Relaxed structures: AuNi3Sn3

In AuNi3Sn3, every Au atom was replaced by Cu, Pd, Ag or In. Each began in the structure of AuNi3Sn3, and the atoms and the lattice relaxed within its symmetry.

AuNi3Sn3 (Cm), relaxed in PBEsol:
{"group": "Cm", "cell": {"a": 11.958, "b": 4.0, "c": 5.227, "beta": 108.59}, "sites": [["Au", "2a", 0.3318, 0.5, 0.204], ["Ni", "2a", 0.2039, 0, 0.3555], ["Ni", "2a", 0.2853, 0.5, 0.6728], ["Ni", "2a", 0.4989, 0.5, 0.974], ["Sn", "2a", 0.0683, 0.5, 0.2913], ["Sn", "2a", 0.1882, 0, 0.8496], ["Sn", "2a", 0.4236, 0, 0.6528]]}

CuNi3Sn3 (Cm), relaxed in PBEsol:
{"group": "Cm", "cell": {"a": 11.827, "b": 3.974, "c": 5.116, "beta": 107.97}, "sites": [["Cu", "2a", 0.3224, 0.5, 0.2015], ["Ni", "2a", 0.2061, 0, 0.3561], ["Ni", "2a", 0.2871, 0.5, 0.676], ["Ni", "2a", 0.4951, 0.5, 0.9746], ["Sn", "2a", 0.0705, 0.5, 0.2891], ["Sn", "2a", 0.1949, 0, 0.8611], ["Sn", "2a", 0.4239, 0, 0.6417]]}

PdNi3Sn3 (Cm), relaxed in PBEsol:
{"group": "Cm", "cell": {"a": 11.82, "b": 3.923, "c": 5.318, "beta": 110.83}, "sites": [["Ni", "2a", 0.1994, 0, 0.3571], ["Ni", "2a", 0.278, 0.5, 0.6703], ["Ni", "2a", 0.497, 0.5, 0.9542], ["Pd", "2a", 0.3454, 0.5, 0.2249], ["Sn", "2a", 0.0582, 0.5, 0.2757], ["Sn", "2a", 0.201, 0, 0.8799], ["Sn", "2a", 0.421, 0, 0.638]]}

AgNi3Sn3 (Cm), relaxed in PBEsol:
{"group": "Cm", "cell": {"a": 11.942, "b": 3.999, "c": 5.254, "beta": 108.98}, "sites": [["Ag", "2a", 0.3367, 0.5, 0.2115], ["Ni", "2a", 0.2029, 0, 0.3526], ["Ni", "2a", 0.2826, 0.5, 0.6729], ["Ni", "2a", 0.4992, 0.5, 0.9673], ["Sn", "2a", 0.0672, 0.5, 0.2892], ["Sn", "2a", 0.1898, 0, 0.8515], ["Sn", "2a", 0.4216, 0, 0.6549]]}

InNi3Sn3 (Cm), relaxed in r2SCAN:
{"group": "Cm", "cell": {"a": 12.161, "b": 4.069, "c": 5.23, "beta": 106.59}, "sites": [["In", "2a", 0.3304, 0.5, 0.1947], ["Ni", "2a", 0.0018, 0, 0.9919], ["Ni", "2a", 0.2089, 0, 0.34], ["Ni", "2a", 0.2863, 0.5, 0.6664], ["Sn", "2a", 0.0717, 0.5, 0.3107], ["Sn", "2a", 0.1756, 0, 0.8162], ["Sn", "2a", 0.4252, 0, 0.6801]]}

InNi3Sn3 (Cm), relaxed in PBEsol:
{"group": "Cm", "cell": {"a": 12.087, "b": 4.043, "c": 5.217, "beta": 106.76}, "sites": [["In", "2a", 0.331, 0.5, 0.1952], ["Ni", "2a", 0.0014, 0, 0.9925], ["Ni", "2a", 0.2099, 0, 0.3401], ["Ni", "2a", 0.2858, 0.5, 0.666], ["Sn", "2a", 0.0716, 0.5, 0.3097], ["Sn", "2a", 0.1743, 0, 0.815], ["Sn", "2a", 0.4258, 0, 0.6815]]}

CuNi3Sn3 (Cm), held on the lattice of AuNi3Sn3, relaxed in r2SCAN:
{"group": "Cm", "cell": {"a": 12.047, "b": 4.027, "c": 5.244, "beta": 108.38}, "sites": [["Cu", "2a", 0.3154, 0.5, 0.1988], ["Ni", "2a", 0.2056, 0, 0.3557], ["Ni", "2a", 0.2884, 0.5, 0.6783], ["Ni", "2a", 0.498, 0.5, 0.9718], ["Sn", "2a", 0.0714, 0.5, 0.2909], ["Sn", "2a", 0.1984, 0, 0.8642], ["Sn", "2a", 0.4228, 0, 0.6404]]}

CuNi3Sn3 (Cm), held on the lattice of AuNi3Sn3, relaxed in PBEsol:
{"group": "Cm", "cell": {"a": 11.958, "b": 4.0, "c": 5.227, "beta": 108.59}, "sites": [["Cu", "2a", 0.3204, 0.5, 0.2002], ["Ni", "2a", 0.2062, 0, 0.3552], ["Ni", "2a", 0.2869, 0.5, 0.6757], ["Ni", "2a", 0.496, 0.5, 0.9739], ["Sn", "2a", 0.0703, 0.5, 0.2896], ["Sn", "2a", 0.1964, 0, 0.8631], ["Sn", "2a", 0.4237, 0, 0.6422]]}
